Relaxed structures: Hf3Ti2N5

The amount of Zr in Hf3Ti2N5 was varied, by putting it in place of one Hf atom (site 1 of 2) in cells of 40 and 20 atoms. In each cell the atoms and the lattice relaxed.

Zr substituting for Hf (site 1 of 2) in Hf3Ti2N5 (R-3m), 8.33% Zr, relaxed in PBE:
{"group": "R3m", "cell": {"a": 6.307, "c": 38.198}, "sites": [["Hf", "3a", 0, 0, 0], ["Hf", "3a", 0, 0, 0.7976], ["Hf", "9b", 0.0002, 0.5001, 0.0001], ["Hf", "9b", 0.0005, 0.5002, 0.7979], ["Hf", "9b", 0.1667, 0.3334, 0.5355], ["N", "3a", 0, 0, 0.0975], ["N", "3a", 0, 0, 0.2994], ["N", "3a", 0, 0, 0.5], ["N", "3a", 0, 0, 0.7006], ["N", "3a", 0, 0, 0.9024], ["N", "9b", 0.0001, 0.5001, 0.7006], ["N", "9b", 0.0006, 0.5003, 0.0975], ["N", "9b", 0.0036, 0.5018, 0.4996], ["N", "9b", 0.1667, 0.3334, 0.6328], ["N", "9b", 0.1689, 0.3378, 0.2362], ["Ti", "3a", 0, 0, 0.3995], ["Ti", "3a", 0, 0, 0.6006], ["Ti", "9b", 0.167, 0.3339, 0.7328], ["Ti", "9b", 0.1675, 0.335, 0.9336], ["Zr", "3a", 0, 0, 0.2023]]}

Zr substituting for Hf (site 1 of 2) in Hf3Ti2N5 (R-3m), 16.7% Zr, relaxed in PBE (doubtful):
20
Lattice="3.1516 0 0 1.5758 0 2.7294 1.5758 -25.533 0.9098" pbc="T T T"
N 1.576 -25.53 0.91
Ti 1.576 -21.691 0.91
N 1.576 -17.861 0.91
Hf 1.576 -14.137 0.91
N 1.576 -10.061 0.91
Hf 1.576 -6.362 0.91
N 1.576 -2.638 0.91
Hf 3.152 -24.174 1.82
N 3.152 -20.462 1.82
Ti 3.152 -16.635 1.82
N 3.152 -12.82 1.82
Ti 3.152 -8.916 1.82
N 3.152 -5.064 1.82
Hf 3.152 -1.352 1.82
N 4.727 -22.889 2.729
Hf 4.727 -19.16 2.729
N 4.727 -15.43 2.729
Zr 4.727 -11.407 2.729
N 4.727 -7.665 2.729
Ti 4.727 -3.841 2.729
